NaBaAs (P-6m2)

This crystal was modelled from LiBaAs (P-6m2) by replacing Li by Na.

Method
VASP relaxed the cell in PBEsol, with PBE PAW potentials (Na_pv, As, Ba_sv_GW), a 520 eV cutoff, Gaussian smearing of 0.1 eV. That geometry also served for r2SCAN (GPAW). A copy was also relaxed with the machine-learned potential PET-OMAD-S and LDA (GPAW).

Computing times, on virtual CPUs of a shared Intel Xeon server
Method | k-points | One run
PBEsol (VASP) | 9×9×8 | not given
LDA (GPAW) | 9×9×8 | 34 s on 2 CPUs
r2SCAN (GPAW) | 9×9×8 | 73 s on 2 CPUs
PET-OMAD-S | n/a | under 1 s on 1 CPU
One run is the wall time to compute the 3-atom cell from scratch, at fixed geometry with those k-points, plus any analysis of its bands, orbitals and charges, which differs between methods.

A machine-learned potential finds that this structure, once disturbed, distorts and gains at least 26 meV per atom.

Properties
Band gap (eV): PBEsol gives 0.03, r2SCAN gives 0.46, LDA gives 0.00
Formation energy (eV/atom): PBEsol gives −0.718, PET-OMAD-S gives −0.718, LDA gives −0.748
Volume per atom (Å³): PBEsol gives 30.19, PET-OMAD-S gives 30.17, LDA gives 29.10
Bulk modulus (GPa): PBEsol gives 31, PET-OMAD-S gives 30, LDA gives 34
Harmonic-mean electron mass (m_e): r2SCAN gives 0.111
Harmonic-mean hole mass (m_e): r2SCAN gives 0.13
Shear modulus (GPa): PBEsol gives 12, PET-OMAD-S gives 13, LDA gives 14
Debye temperature from elasticity (K): PBEsol gives 179, PET-OMAD-S gives 183, LDA gives 192
Highest TO phonon at Γ (cm⁻¹): PBEsol gives 237, PET-OMAD-S gives 235, LDA gives 243

The PBEsol gap is so narrow that the bands may be crossed or inverted.

Stability
At 0 K, PBEsol finds it unstable, with imaginary vibration at the zone centre (down to 32i cm⁻¹).

Structure
The crystal is hexagonal (P-6m2). Its primitive cell in extended XYZ format, in Å:
3
Lattice="4.8246 0 0 -2.4123 4.1782 0 0 0 4.4923" pbc="T T T"
Na 0 2.785 2.246
As 2.412 1.393 2.246
Ba 0 0 0